Relaxed structures: CaZrF6

Biaxial strain was applied to CaZrF6 in the (001) plane. Positive strain is tensile. The atoms and the rest of the lattice relaxed, so that the only stress is the imposed one.

CaZrF6 (Fm-3m), relaxed in rMS-RPBEl (VASP):
{"group": "Fm-3m", "cell": {"a": 8.692}, "sites": [["Ca", "4a", 0, 0, 0], ["F", "24e", 0, 0, 0.2663], ["Zr", "4b", 0, 0, 0.5]]}

CaZrF6 (Fm-3m), relaxed in AM05 (SIESTA):
{"group": "Fm-3m", "cell": {"a": 8.491}, "sites": [["Ca", "4a", 0, 0, 0], ["F", "24e", 0, 0, 0.2635], ["Zr", "4b", 0, 0, 0.5]]}

CaZrF6 (Fm-3m), +0.8% biaxial strain in the (001) plane, relaxed in r2SCAN (our DFT code):
{"group": "I4/mmm", "cell": {"a": 6.082, "c": 8.524}, "sites": [["Ca", "2a", 0, 0, 0], ["F", "4e", 0, 0, 0.2636], ["F", "8h", 0.235, 0.235, 0.5], ["Zr", "2b", 0, 0, 0.5]]}

CaZrF6 (Fm-3m), +0.8% biaxial strain in the (001) plane, relaxed in PBEsol (our DFT code):
{"group": "I4/mmm", "cell": {"a": 6.066, "c": 8.501}, "sites": [["Ca", "2a", 0, 0, 0], ["F", "4e", 0, 0, 0.2635], ["F", "8h", 0.235, 0.235, 0.5], ["Zr", "2b", 0, 0, 0.5]]}

CaZrF6 (Fm-3m), +0.8% biaxial strain in the (001) plane, relaxed in rMS-RPBEl (VASP):
{"group": "I4/mmm", "cell": {"a": 6.196, "c": 8.681}, "sites": [["Ca", "2a", 0, 0, 0], ["F", "4e", 0, 0, 0.2659], ["F", "8h", 0.2325, 0.2325, 0.5], ["Zr", "2b", 0, 0, 0.5]]}

CaZrF6 (Fm-3m), +0.8% biaxial strain in the (001) plane, relaxed in AM05 (SIESTA):
{"group": "I4/mmm", "cell": {"a": 6.052, "c": 8.479}, "sites": [["Ca", "2a", 0, 0, 0], ["F", "4e", 0, 0, 0.2631], ["F", "8h", 0.2355, 0.2355, 0.5], ["Zr", "2b", 0, 0, 0.5]]}

CaZrF6 (Fm-3m), +1.6% biaxial strain in the (001) plane, relaxed in r2SCAN (our DFT code):
{"group": "I4/mmm", "cell": {"a": 6.13, "c": 8.515}, "sites": [["Ca", "2a", 0, 0, 0], ["F", "4e", 0, 0, 0.2633], ["F", "8h", 0.2338, 0.2338, 0.5], ["Zr", "2b", 0, 0, 0.5]]}

CaZrF6 (Fm-3m), +1.6% biaxial strain in the (001) plane, relaxed in PBEsol (our DFT code):
{"group": "I4/mmm", "cell": {"a": 6.114, "c": 8.491}, "sites": [["Ca", "2a", 0, 0, 0], ["F", "4e", 0, 0, 0.2632], ["F", "8h", 0.2338, 0.2338, 0.5], ["Zr", "2b", 0, 0, 0.5]]}

CaZrF6 (Fm-3m), +1.6% biaxial strain in the (001) plane, relaxed in rMS-RPBEl (VASP):
{"group": "I4/mmm", "cell": {"a": 6.245, "c": 8.67}, "sites": [["Ca", "2a", 0, 0, 0], ["F", "4e", 0, 0, 0.2655], ["F", "8h", 0.2312, 0.2312, 0.5], ["Zr", "2b", 0, 0, 0.5]]}

CaZrF6 (Fm-3m), +1.6% biaxial strain in the (001) plane, relaxed in AM05 (SIESTA):
{"group": "I4/mmm", "cell": {"a": 6.1, "c": 8.468}, "sites": [["Ca", "2a", 0, 0, 0], ["F", "4e", 0, 0, 0.2627], ["F", "8h", 0.2342, 0.2342, 0.5], ["Zr", "2b", 0, 0, 0.5]]}

CaZrF6 (Fm-3m), +2.4% biaxial strain in the (001) plane, relaxed in r2SCAN (our DFT code):
{"group": "I4/mmm", "cell": {"a": 6.179, "c": 8.507}, "sites": [["Ca", "2a", 0, 0, 0], ["F", "4e", 0, 0, 0.263], ["F", "8h", 0.2326, 0.2326, 0.5], ["Zr", "2b", 0, 0, 0.5]]}

CaZrF6 (Fm-3m), +2.4% biaxial strain in the (001) plane, relaxed in PBEsol (our DFT code):
{"group": "I4/mmm", "cell": {"a": 6.162, "c": 8.481}, "sites": [["Ca", "2a", 0, 0, 0], ["F", "4e", 0, 0, 0.2628], ["F", "8h", 0.2325, 0.2325, 0.5], ["Zr", "2b", 0, 0, 0.5]]}

CaZrF6 (Fm-3m), +2.4% biaxial strain in the (001) plane, relaxed in rMS-RPBEl (VASP):
{"group": "I4/mmm", "cell": {"a": 6.294, "c": 8.659}, "sites": [["Ca", "2a", 0, 0, 0], ["F", "4e", 0, 0, 0.2651], ["F", "8h", 0.2299, 0.2299, 0.5], ["Zr", "2b", 0, 0, 0.5]]}

CaZrF6 (Fm-3m), +2.4% biaxial strain in the (001) plane, relaxed in AM05 (SIESTA):
{"group": "I4/mmm", "cell": {"a": 6.148, "c": 8.46}, "sites": [["Ca", "2a", 0, 0, 0], ["F", "4e", 0, 0, 0.2624], ["F", "8h", 0.233, 0.233, 0.5], ["Zr", "2b", 0, 0, 0.5]]}

CaZrF6 (Fm-3m), +2.4% biaxial strain in the (001) plane, other dimensions held, relaxed in r2SCAN (our DFT code):
{"group": "I4/mmm", "cell": {"a": 6.179, "c": 8.533}, "sites": [["Ca", "2a", 0, 0, 0], ["F", "4e", 0, 0, 0.2635], ["F", "8h", 0.2326, 0.2326, 0.5], ["Zr", "2b", 0, 0, 0.5]]}

CaZrF6 (Fm-3m), +2.4% biaxial strain in the (001) plane, other dimensions held, relaxed in PBEsol (our DFT code):
{"group": "I4/mmm", "cell": {"a": 6.162, "c": 8.511}, "sites": [["Ca", "2a", 0, 0, 0], ["F", "4e", 0, 0, 0.2633], ["F", "8h", 0.2326, 0.2326, 0.5], ["Zr", "2b", 0, 0, 0.5]]}

CaZrF6 (Fm-3m), +2.4% biaxial strain in the (001) plane, other dimensions held, relaxed in rMS-RPBEl (VASP):
{"group": "I4/mmm", "cell": {"a": 6.294, "c": 8.693}, "sites": [["Ca", "2a", 0, 0, 0], ["F", "4e", 0, 0, 0.2657], ["F", "8h", 0.23, 0.23, 0.5], ["Zr", "2b", 0, 0, 0.5]]}

CaZrF6 (Fm-3m), +2.4% biaxial strain in the (001) plane, other dimensions held, relaxed in AM05 (SIESTA):
{"group": "I4/mmm", "cell": {"a": 6.148, "c": 8.49}, "sites": [["Ca", "2a", 0, 0, 0], ["F", "4e", 0, 0, 0.2629], ["F", "8h", 0.233, 0.233, 0.5], ["Zr", "2b", 0, 0, 0.5]]}
